Relaxed structures: Ga5AlN6

Biaxial strain was applied to Ga5AlN6 in the (0001) plane. Positive strain is tensile. The atoms and the rest of the lattice relaxed, so that the only stress is the imposed one.

Ga5AlN6 (P31m), -0.75% biaxial strain in the (0001) plane, relaxed in PBE:
{"group": "P31m", "cell": {"a": 5.505, "c": 5.228}, "sites": [["Al", "1a", 0, 0, 0.9993], ["Ga", "2b", "1/3", "2/3", 0.9995], ["Ga", "3c", 0, 0.669, 0.5002], ["N", "1a", 0, 0, 0.3639], ["N", "2b", "1/3", "2/3", 0.3768], ["N", "3c", 0, 0.6754, 0.8779]]}

Ga5AlN6 (P31m), +0.75% biaxial strain in the (0001) plane, relaxed in PBE:
{"group": "P31m", "cell": {"a": 5.588, "c": 5.193}, "sites": [["Al", "1a", 0, 0, 0.9978], ["Ga", "2b", "1/3", "2/3", 0.9978], ["Ga", "3c", 0, 0.6689, 0.4984], ["N", "1a", 0, 0, 0.3658], ["N", "2b", "1/3", "2/3", 0.3784], ["N", "3c", 0, 0.6755, 0.8796]]}

Ga5AlN6 (P31m), +1.5% biaxial strain in the (0001) plane, relaxed in PBE:
{"group": "P31m", "cell": {"a": 5.63, "c": 5.175}, "sites": [["Al", "1a", 0, 0, 0.9972], ["Ga", "2b", "1/3", "2/3", 0.9969], ["Ga", "3c", 0, 0.6689, 0.4976], ["N", "1a", 0, 0, 0.3667], ["N", "2b", "1/3", "2/3", 0.3792], ["N", "3c", 0, 0.6755, 0.8804]]}

Ga5AlN6 (P31m), +1.5% biaxial strain in the (0001) plane, other dimensions held, relaxed in PBE:
{"group": "P31m", "cell": {"a": 5.63, "c": 5.21}, "sites": [["Al", "1a", 0, 0, 0.9977], ["Ga", "2b", "1/3", "2/3", 0.9975], ["Ga", "3c", 0, 0.6689, 0.4981], ["N", "1a", 0, 0, 0.3661], ["N", "2b", "1/3", "2/3", 0.3787], ["N", "3c", 0, 0.6755, 0.8798]]}
